Crystal record: Ca3V2O6 (R-3c)

Ca3V2O6 was built from Ca3Co2O6 (R-3c) by replacing Co by V.

Structure relaxed by r2SCAN in the program VASP. Relaxed separately: PBEsol (VASP) and the machine-learned potential MACE-MPA-0.

Computing times, on virtual CPUs of a shared AMD EPYC server
Method | k-points | One run
r2SCAN (VASP) | 5×5×5 | not given
PBEsol (VASP) | 5×5×5 | not given
HSE06 (VASP) | 3×3×3 | not given
MACE-MPA-0 | n/a | under 1 s on 1 CPU
PBEsol+DMFT (w2dynamics) | 6×6×6 | 32 min on 8 CPUs
One run is the wall time to compute the 22-atom cell from scratch, at fixed geometry with those k-points, plus any analysis of its bands, orbitals and charges, which differs between methods. DMFT's k-points and times are for primitive cells, which can have fewer atoms, and one run covers its bands and all the iterations of its loop.

r2SCAN tends to overstate a metal's moments. r2SCAN often misses the gap of magnetic compounds like this one. The density of states is a broadened average over interpolated bands, and can be 20% or more from the value at the Fermi level itself. Bulk Ca3V2O6 was computed with parallel spins. At its relaxed geometry under PBEsol, one antiparallel start ends about 40 meV per magnetic atom higher, and no other order was tried. That test may not hold for r2SCAN, which finds much larger moments.

The crystal is trigonal, R-3c (No. 167, hexagonal axes), with a = 9.188 Å, c = 10.628 Å. Its sites are O 36f (0.1773, 0.0242, 0.1164); Ca 18e (0, 0.3646, 1/4); V 6a (0, 0, 1/4), 6b (0, 0, 0).

Property | Method and value
Formation energy (eV/atom) | r2SCAN gives −2.985
Spin moment per atom (μB) | r2SCAN gives 0.36, PBEsol gives 0.27
Volume per atom (Å³) | r2SCAN gives 11.77, MACE-MPA-0 gives 12.31
Bulk modulus (GPa) | MACE-MPA-0 gives 109
Density of states within 0.4 eV of E_F (states/eV per atom) | r2SCAN gives 0.31, PBEsol gives 0.44

It has no band gap in r2SCAN, and the states at the Fermi level are mainly V d. Dynamical mean-field theory (PBEsol+DMFT in w2dynamics; U = 5.8 eV and J = 0.64 eV on V d; a static U of 8 eV on O p) describes the paramagnet at 600 K. Such results depend on U and J, and a gap is typically 0.6 eV off. The paramagnet is an insulator, whose states are 83% V d just below the gap and 85% just above. It has a gap of about 0.3 eV and unscreened d moments of up to 1.9 μB. These are doubtful, since the loop parted the V sites' d counts by 0.6 electrons, which may be an artefact of its fixed density.

At 0 K, MACE-MPA-0 finds it unstable, with imaginary vibration at the zone centre (down to 125i cm⁻¹).